LiGaTe2 (P4/mmm)

LiGaTe2 was built from InGaTe2 (I4/mcm; itself made from InTe by substitution) by replacing In by Li.

PBEsol: plane-wave DFT (GPAW), gave the structure
PET-MAD-S 1.6: machine-learned potential, relaxed for itself

Computing times, on virtual CPUs of a shared server
Method | k-points | One run
PBEsol (GPAW) | 7×7×7 | 86 s on 2 CPUs
PET-MAD-S 1.6 | n/a | under 1 s on 1 CPU
One run is the wall time to compute the 8-atom cell from scratch, at fixed geometry with those k-points, plus any analysis of its bands, orbitals and charges, which differs between methods.

A machine-learned potential finds that this structure, once disturbed, distorts and gains at least 126 meV per atom. The density of states is a broadened average over interpolated bands, and can be 20% or more from the value at the Fermi level itself.

{"space_group": "P4/mmm (No. 123)", "abc_angstrom": [5.592, 5.592, 3.071], "angles": [90, 90, 90], "sites": [["Ga", "1b", 0, 0, 0.5], ["Li", "1d", 0.5, 0.5, 0.5], ["Te", "2f", 0, 0.5, 0]]}

At 0 K, PET-MAD-S 1.6 finds it unstable, with imaginary vibration at the zone centre (down to 71i cm⁻¹).

Method | Formation energy (eV/atom) | Volume per atom (Å³) | Density of states within 0.4 eV of E_F (states/eV per atom)
PBEsol | −0.309 | 24.01 | 0.38
PET-MAD-S 1.6 | −0.287 | 25.15 | n/a

It has no band gap in PBEsol, and the states at the Fermi level are mainly Te p.

A sample of this composition has been made, with a cell that fits I-42d (Atuchin et al., 2018).